Relaxed structures: Zr3Rh2PdAlIn2

In Zr3Rh2PdAlIn2, a fraction x of the Rh atoms was replaced by Pt. Every composition used one cell of 9 atoms with 2 of these sites, and the atoms and the lattice relaxed.

Zr3Rh2PdAlIn2 (Amm2), relaxed in MS-B86bl (VASP):
{"group": "Amm2", "cell": {"a": 3.439, "b": 13.051, "c": 7.415}, "sites": [["Al", "2b", 0.5, 0, 0.7317], ["In", "4e", 0.5, 0.1339, 0.1354], ["Pd", "2a", 0, 0, 0.9787], ["Rh", "4e", 0.5, 0.1617, 0.5115], ["Zr", "2a", 0, 0, 0.4118], ["Zr", "4d", 0, 0.1969, 0.792]]}

Zr3PtRhPdAlIn2 (Pm), relaxed in PBEsol (our DFT code):
{"group": "Pm", "cell": {"a": 7.349, "b": 3.46, "c": 7.428, "beta": 119.49}, "sites": [["Al", "1b", 0.7333, 0.5, 0.0002], ["In", "1b", 0.0004, 0.5, 0.7331], ["In", "1b", 0.2685, 0.5, 0.2674], ["Pd", "1a", 0.9803, 0, 0.0006], ["Pt", "1b", 0.6726, 0.5, 0.323], ["Rh", "1b", 0.3486, 0.5, 0.6766], ["Zr", "1a", 0.4047, 0, 0.9919], ["Zr", "1a", 0.5941, 0, 0.6099], ["Zr", "1a", 0.9975, 0, 0.3975]]}

Zr3PtRhPdAlIn2 (Pm), relaxed in MS-B86bl (VASP):
{"group": "Pm", "cell": {"a": 7.381, "b": 3.501, "c": 7.46, "beta": 119.51}, "sites": [["Al", "1b", 0.7343, 0.5, 0.9997], ["In", "1b", 0.001, 0.5, 0.7348], ["In", "1b", 0.2667, 0.5, 0.266], ["Pd", "1a", 0.9794, 0, 0.0006], ["Pt", "1b", 0.6729, 0.5, 0.3229], ["Rh", "1b", 0.3491, 0.5, 0.6765], ["Zr", "1a", 0.4072, 0, 0.9936], ["Zr", "1a", 0.5936, 0, 0.608], ["Zr", "1a", 0.9958, 0, 0.3979]]}

Zr3PtRhPdAlIn2 (Pm), relaxed in HSE06 (our DFT code):
{"group": "Pm", "cell": {"a": 7.386, "b": 3.48, "c": 7.466, "beta": 119.47}, "sites": [["Al", "1b", 0.7346, 0.5, 0.0002], ["In", "1b", 0.001, 0.5, 0.7346], ["In", "1b", 0.2677, 0.5, 0.2658], ["Pd", "1a", 0.9785, 0, 0.0007], ["Pt", "1b", 0.6732, 0.5, 0.3231], ["Rh", "1b", 0.3495, 0.5, 0.6769], ["Zr", "1a", 0.4084, 0, 0.9918], ["Zr", "1a", 0.5921, 0, 0.6098], ["Zr", "1a", 0.9948, 0, 0.3972]]}

Zr3Pt2PdAlIn2 (Amm2), unstable to distortion according to a learned potential, relaxed in PBEsol (our DFT code):
{"group": "Amm2", "cell": {"a": 3.572, "b": 12.799, "c": 7.281}, "sites": [["Al", "2b", 0.5, 0, 0.7369], ["In", "4e", 0.5, 0.132, 0.1317], ["Pd", "2a", 0, 0, 0.9801], ["Pt", "4e", 0.5, 0.1612, 0.5103], ["Zr", "2a", 0, 0, 0.4087], ["Zr", "4d", 0, 0.1979, 0.7951]]}

Zr3Pt2PdAlIn2 (Amm2), unstable to distortion according to a learned potential, relaxed in MS-B86bl (VASP):
{"group": "Amm2", "cell": {"a": 3.619, "b": 12.843, "c": 7.297}, "sites": [["Al", "2b", 0.5, 0, 0.7384], ["In", "4e", 0.5, 0.1315, 0.1313], ["Pd", "2a", 0, 0, 0.9794], ["Pt", "4e", 0.5, 0.161, 0.511], ["Zr", "2a", 0, 0, 0.4106], ["Zr", "4d", 0, 0.1982, 0.7935]]}

Zr3Pt2PdAlIn2 (Amm2), unstable to distortion according to a learned potential, relaxed in HSE06 (our DFT code):
{"group": "Amm2", "cell": {"a": 3.608, "b": 12.851, "c": 7.301}, "sites": [["Al", "2b", 0.5, 0, 0.7383], ["In", "4e", 0.5, 0.131, 0.1318], ["Pd", "2a", 0, 0, 0.9778], ["Pt", "4e", 0.5, 0.1614, 0.5115], ["Zr", "2a", 0, 0, 0.4126], ["Zr", "4d", 0, 0.1979, 0.7923]]}
